Computed properties of Ni12AlBi3 (P4/mmm)

This crystal was built from Ni12AlAs3 (P4/mmm) by replacing As by Bi.

How was it computed?
Structure relaxed by r2SCAN in our DFT code. Relaxed separately: the hybrid HSE06 (our DFT code) and PBEsol (our DFT code).

Computing times, on virtual CPUs of a shared Intel Xeon server
Method | k-points | One run
r2SCAN (our DFT code) | 9×9×2 | 2.8 min on 1 CPU
PBEsol (our DFT code) | 9×9×2 | 1.9 min on 1 CPU
MS-PBEl (VASP) | 9×9×2 | not given
r2SCAN+rVV10 (our DFT code) | 9×9×2 | 96 s on 1 CPU
HSE06 (our DFT code) | 9×9×2 | 66 s on 12 CPUs
HSEsol (our DFT code) | 9×9×2 | 81 s on 8 CPUs
One run is the wall time to compute the 16-atom cell from scratch, at fixed geometry with those k-points, plus any analysis of its bands, orbitals and charges, which differs between methods.

The properties listed below are for a state with no moment on Ni. HSE06 tends to make a metal's bands too wide and its moments too large, so a GGA is often nearer to measurement. The density of states is a broadened average over interpolated bands, and can be 20% or more from the value at the Fermi level itself.

What does the calculation predict?
Formation energy (eV/atom): r2SCAN gives 0.072, HSE06 gives 0.008, PBEsol gives −0.014
Volume per atom (Å³): r2SCAN gives 12.91, HSE06 gives 12.79, PBEsol gives 12.77
Bulk modulus (GPa): r2SCAN gives 167, PBEsol gives 172
Density of states within 0.4 eV of E_F (states/eV per atom): r2SCAN gives 0.73, HSE06 gives 0.42, PBEsol gives 0.75
Shear modulus (GPa): r2SCAN gives 63, PBEsol gives 66
Debye temperature from elasticity (K): r2SCAN gives 343, PBEsol gives 349

It has no band gap in r2SCAN, and the states at the Fermi level are mainly Ni d. It has none in HSE06 or HSEsol either.

What is known of its stability?
At 0 K, PBEsol finds no imaginary vibration at the zone centre. In r2SCAN it is unstable against its elements.

Where are the atoms?
data_Ni12AlBi3
_symmetry_space_group_name_H-M 'P4/mmm'
_symmetry_Int_Tables_number 123
_cell_length_a 3.743
_cell_length_b 3.743
_cell_length_c 14.74
_cell_angle_alpha 90
_cell_angle_beta 90
_cell_angle_gamma 90
loop_
_atom_site_label
_atom_site_fract_x
_atom_site_fract_y
_atom_site_fract_z
Al1 0.5 0.5 0
Ni1 0 0 0
Ni2 0 0 0.5
Ni3 0 0 0.2454
Ni4 0 0.5 0.1102
Ni5 0 0.5 0.3707
Bi1 0.5 0.5 0.5
Bi2 0.5 0.5 0.2382